Crystal record: Hf4PtS6Se4 (P3m1)

This crystal was modelled from Hf4ZrS6Se4 (P3m1; itself made from HfS2 by substitution) by replacing Zr by Pt.

Structure relaxed by r2SCAN+D3(BJ) in our DFT code. Also run on that structure: the hybrid HSE06+D3(BJ) (our DFT code).

Computing times, on virtual CPUs of a shared AMD EPYC server
Method | k-points | One run
r2SCAN+D3(BJ) (our DFT code) | 10×10×1 | 2.3 min on 1 CPU
r2SCAN+D3(BJ) (VASP) | 10×10×1 | not given
r2SCAN+D3(BJ)-ATM (our DFT code) | 10×10×1 | 70 s on 1 CPU
HSEsol (our DFT code) | 6×6×1 | 64 s on 4 CPUs
HSE06+D3(BJ) (our DFT code) | 10×10×1 | 87 s on 8 CPUs
One run is the wall time to compute the 15-atom cell from scratch, at fixed geometry with those k-points, plus any analysis of its bands, orbitals and charges, which differs between methods.

Spin-orbit coupling is left out of the properties listed below, though the crystal holds Pt. The formation energy's elemental references include the S8 molecule.

Property | Method and value
Band gap (eV) | r2SCAN+D3(BJ) gives 0.66, HSE06+D3(BJ) gives 1.02
Formation energy (eV/atom) | r2SCAN+D3(BJ) gives −1.501
Volume per atom (Å³) | r2SCAN+D3(BJ) gives 22.76
Harmonic-mean electron mass (m_e) | r2SCAN+D3(BJ) gives 0.603, HSE06+D3(BJ) gives 0.560

In r2SCAN+D3(BJ) the gap is indirect; the valence edge is mainly S p and Se p; the conduction edge is mainly Hf d. Local-orbital LDA in the program GPAW disagrees on the band gap, giving 0.30 eV. BEEF-vdW in the program VASP disagrees on the volume per atom, giving 25.00 Å³.

At 0 K, the machine-learned potential PET-MAD-S 1.6+D3(BJ) finds no imaginary vibration in a supercell of 60 atoms.

data_Hf4PtS6Se4
_symmetry_space_group_name_H-M 'P3m1'
_symmetry_Int_Tables_number 156
_cell_length_a 3.662
_cell_length_b 3.662
_cell_length_c 29.39
_cell_angle_alpha 90
_cell_angle_beta 90
_cell_angle_gamma 120
loop_
_atom_site_label
_atom_site_fract_x
_atom_site_fract_y
_atom_site_fract_z
S1 0.6667 0.3333 0.3484
S2 0.3333 0.6667 0.2461
S3 0.3333 0.6667 0.4451
S4 0.3333 0.6667 0.6517
S5 0.6667 0.3333 0.9555
S6 0.3333 0.6667 0.8581
Se1 0.6667 0.3333 0.1436
Se2 0.3333 0.6667 0.0406
Se3 0.6667 0.3333 0.5492
Se4 0.6667 0.3333 0.7556
Pt1 0 0 0.996
Hf1 0 0 0.1987
Hf2 0 0 0.3968
Hf3 0 0 0.6042
Hf4 0 0 0.8106